Relaxed structures: In3Ga4AlN8

One point defect at a time was put into In3Ga4AlN8: Ga vacancy (site 4 of 4); In vacancy (site 1 of 3). The perfect cell has 48 atoms. Its lattice was held, and the atoms relaxed.

In3Ga4AlN8 (P3m1), relaxed in r2SCAN (VASP):
{"group": "P3m1", "cell": {"a": 3.306, "c": 21.689}, "sites": [["Al", "1c", "2/3", "1/3", 0.9953], ["Ga", "1b", "1/3", "2/3", 0.1104], ["Ga", "1b", "1/3", "2/3", 0.8802], ["Ga", "1c", "2/3", "1/3", 0.5055], ["Ga", "1c", "2/3", "1/3", 0.7621], ["In", "1b", "1/3", "2/3", 0.3772], ["In", "1b", "1/3", "2/3", 0.6337], ["In", "1c", "2/3", "1/3", 0.2383], ["N", "1b", "1/3", "2/3", 0.1993], ["N", "1b", "1/3", "2/3", 0.4777], ["N", "1b", "1/3", "2/3", 0.7342], ["N", "1b", "1/3", "2/3", 0.9702], ["N", "1c", "2/3", "1/3", 0.0819], ["N", "1c", "2/3", "1/3", 0.3373], ["N", "1c", "2/3", "1/3", 0.5944], ["N", "1c", "2/3", "1/3", 0.8521]]}

In3Ga4AlN8 (P3m1), relaxed in PBEsol (Quantum ESPRESSO):
{"group": "P3m1", "cell": {"a": 3.297, "c": 21.631}, "sites": [["Al", "1c", "2/3", "1/3", 0.9952], ["Ga", "1b", "1/3", "2/3", 0.1108], ["Ga", "1b", "1/3", "2/3", 0.8799], ["Ga", "1c", "2/3", "1/3", 0.5053], ["Ga", "1c", "2/3", "1/3", 0.7617], ["In", "1b", "1/3", "2/3", 0.3773], ["In", "1b", "1/3", "2/3", 0.6335], ["In", "1c", "2/3", "1/3", 0.2389], ["N", "1b", "1/3", "2/3", 0.1999], ["N", "1b", "1/3", "2/3", 0.4775], ["N", "1b", "1/3", "2/3", 0.7338], ["N", "1b", "1/3", "2/3", 0.97], ["N", "1c", "2/3", "1/3", 0.0825], ["N", "1c", "2/3", "1/3", 0.3376], ["N", "1c", "2/3", "1/3", 0.5944], ["N", "1c", "2/3", "1/3", 0.8518]]}

A neutral Ga vacancy (site 4 of 4) in In3Ga4AlN8 (P3m1), 48-atom cell, spin-polarized, relaxed in r2SCAN (VASP):
{"group": "P31m", "cell": {"a": 5.727, "c": 21.689}, "sites": [["Al", "3c", 0, 0.6633, 0.9958], ["Ga", "1a", 0, 0, 0.1105], ["Ga", "2b", "1/3", "2/3", 0.1109], ["Ga", "2b", "1/3", "2/3", 0.8824], ["Ga", "3c", 0, 0.6644, 0.7613], ["Ga", "3c", 0, 0.6678, 0.5052], ["In", "1a", 0, 0, 0.3769], ["In", "1a", 0, 0, 0.6347], ["In", "2b", "1/3", "2/3", 0.3773], ["In", "2b", "1/3", "2/3", 0.6323], ["In", "3c", 0, 0.6668, 0.2386], ["N", "1a", 0, 0, 0.1994], ["N", "1a", 0, 0, 0.4769], ["N", "1a", 0, 0, 0.7358], ["N", "1a", 0, 0, 0.9791], ["N", "2b", "1/3", "2/3", 0.1996], ["N", "2b", "1/3", "2/3", 0.4774], ["N", "2b", "1/3", "2/3", 0.7318], ["N", "2b", "1/3", "2/3", 0.9718], ["N", "3c", 0, 0.6101, 0.8485], ["N", "3c", 0, 0.6658, 0.0828], ["N", "3c", 0, 0.6663, 0.3372], ["N", "3c", 0, 0.6691, 0.5937]]}

A neutral Ga vacancy (site 4 of 4) in In3Ga4AlN8 (P3m1), 48-atom cell, spin-polarized, relaxed in PBEsol (Quantum ESPRESSO):
{"group": "P31m", "cell": {"a": 5.711, "c": 21.631}, "sites": [["Al", "3c", 0, 0.6659, 0.9948], ["Ga", "1a", 0, 0, 0.1094], ["Ga", "2b", "1/3", "2/3", 0.1102], ["Ga", "2b", "1/3", "2/3", 0.8821], ["Ga", "3c", 0, 0.665, 0.7619], ["Ga", "3c", 0, 0.6676, 0.5054], ["In", "1a", 0, 0, 0.3772], ["In", "1a", 0, 0, 0.6351], ["In", "2b", "1/3", "2/3", 0.3775], ["In", "2b", "1/3", "2/3", 0.6329], ["In", "3c", 0, 0.6671, 0.2388], ["N", "1a", 0, 0, 0.1994], ["N", "1a", 0, 0, 0.4766], ["N", "1a", 0, 0, 0.7353], ["N", "1a", 0, 0, 0.9792], ["N", "2b", "1/3", "2/3", 0.1999], ["N", "2b", "1/3", "2/3", 0.4771], ["N", "2b", "1/3", "2/3", 0.7318], ["N", "2b", "1/3", "2/3", 0.9718], ["N", "3c", 0, 0.6132, 0.8488], ["N", "3c", 0, 0.6653, 0.0832], ["N", "3c", 0, 0.6664, 0.3371], ["N", "3c", 0, 0.6688, 0.5938]]}

A neutral In vacancy (site 1 of 3) in In3Ga4AlN8 (P3m1), 48-atom cell, spin-polarized, relaxed in r2SCAN (VASP):
{"group": "P31m", "cell": {"a": 5.727, "c": 21.689}, "sites": [["Al", "1a", 0, 0, 0.9937], ["Al", "2b", "1/3", "2/3", 0.9939], ["Ga", "1a", 0, 0, 0.506], ["Ga", "1a", 0, 0, 0.7618], ["Ga", "2b", "1/3", "2/3", 0.5059], ["Ga", "2b", "1/3", "2/3", 0.7618], ["Ga", "3c", 0, 0.3311, 0.1085], ["Ga", "3c", 0, 0.3333, 0.8793], ["In", "2b", "1/3", "2/3", 0.2438], ["In", "3c", 0, 0.324, 0.3778], ["In", "3c", 0, 0.3334, 0.6337], ["N", "1a", 0, 0, 0.0809], ["N", "1a", 0, 0, 0.3356], ["N", "1a", 0, 0, 0.5952], ["N", "1a", 0, 0, 0.8521], ["N", "2b", "1/3", "2/3", 0.0807], ["N", "2b", "1/3", "2/3", 0.3403], ["N", "2b", "1/3", "2/3", 0.5952], ["N", "2b", "1/3", "2/3", 0.8521], ["N", "3c", 0, 0.3331, 0.9696], ["N", "3c", 0, 0.3333, 0.7346], ["N", "3c", 0, 0.334, 0.479], ["N", "3c", 0, 0.3503, 0.1971]]}

A neutral In vacancy (site 1 of 3) in In3Ga4AlN8 (P3m1), 48-atom cell, spin-polarized, relaxed in PBEsol (Quantum ESPRESSO):
{"group": "P31m", "cell": {"a": 5.711, "c": 21.631}, "sites": [["Al", "1a", 0, 0, 0.9941], ["Al", "2b", "1/3", "2/3", 0.9944], ["Ga", "1a", 0, 0, 0.5054], ["Ga", "1a", 0, 0, 0.7613], ["Ga", "2b", "1/3", "2/3", 0.5057], ["Ga", "2b", "1/3", "2/3", 0.7613], ["Ga", "3c", 0, 0.3311, 0.1101], ["Ga", "3c", 0, 0.3334, 0.8791], ["In", "2b", "1/3", "2/3", 0.2423], ["In", "3c", 0, 0.3262, 0.3778], ["In", "3c", 0, 0.3331, 0.6335], ["N", "1a", 0, 0, 0.0816], ["N", "1a", 0, 0, 0.3373], ["N", "1a", 0, 0, 0.5947], ["N", "1a", 0, 0, 0.8516], ["N", "2b", "1/3", "2/3", 0.0817], ["N", "2b", "1/3", "2/3", 0.3396], ["N", "2b", "1/3", "2/3", 0.595], ["N", "2b", "1/3", "2/3", 0.8516], ["N", "3c", 0, 0.3333, 0.7339], ["N", "3c", 0, 0.3333, 0.9694], ["N", "3c", 0, 0.3344, 0.4785], ["N", "3c", 0, 0.3459, 0.1983]]}
